Li4AgBr5 (R3m)

Li4AgBr5 was modelled from Li4CuBr5 (R3m) by replacing Cu by Ag.

Our DFT code relaxed the cell in r2SCAN, with our DFT code's soft PAW datasets, plane waves to 500 eV, Gaussian smearing of 0.02 eV. That geometry also served for the hybrid HSE06 (our DFT code). A copy was also relaxed with PBEsol (our DFT code).

Computing times, on virtual CPUs of a shared AMD EPYC server
Method | k-points | One run
r2SCAN (our DFT code) | 7×7×7 | 97 s on 1 CPU
PBEsol (our DFT code) | 7×7×7 | 67 s on 1 CPU
TASK (VASP) | 7×7×7 | not given
HSE06 (our DFT code) | 4×4×4 | 69 s on 2 CPUs
B3PW91 (VASP) | 4×4×4 | not given
One run is the wall time to compute the 10-atom cell from scratch, at fixed geometry with those k-points, plus any analysis of its bands, orbitals and charges, which differs between methods.

The formation energy's elemental references include the Br2 molecule.

The crystal is trigonal (R3m). Its primitive cell in fractional coordinates:
a, b, c = 4.181, 4.181, 17.399 Å; α, β, γ = 90°, 96.9°, 120°
Li 0.0033 0.0017 0.005
Li 0.5962 0.7981 0.3942
Li 0.2074 0.6037 0.8111
Li 0.7997 0.3998 0.1995
Ag 0.3963 0.1982 0.5945
Br 0.9056 0.9528 0.8584
Br 0.4983 0.7492 0.2475
Br 0.1095 0.5547 0.6642
Br 0.702 0.351 0.053
Br 0.2933 0.1467 0.44

At 0 K, r2SCAN finds a vibration that is very soft or unstable, though local-orbital vdW-DF-cx in the program SIESTA finds no imaginary vibration at the zone centre.

Property | Method and value
Band gap (eV) | r2SCAN gives 2.99, HSE06 gives 3.83, PBEsol gives 2.37
Formation energy (eV/atom) | r2SCAN gives −1.566, PBEsol gives −1.396
Volume per atom (Å³) | r2SCAN gives 26.08, PBEsol gives 25.42
Bulk modulus (GPa) | PBEsol gives 22
Harmonic-mean electron mass (m_e) | r2SCAN gives 0.532, PBEsol gives 0.438
Harmonic-mean hole mass (m_e) | r2SCAN gives 1.36, PBEsol gives 1.11

In r2SCAN the gap is direct; the valence edge is mainly Br p and Ag d; the conduction edge is mainly Ag s and Li s. TASK in the program VASP disagrees on the harmonic-mean electron mass, giving 0.708 m_e.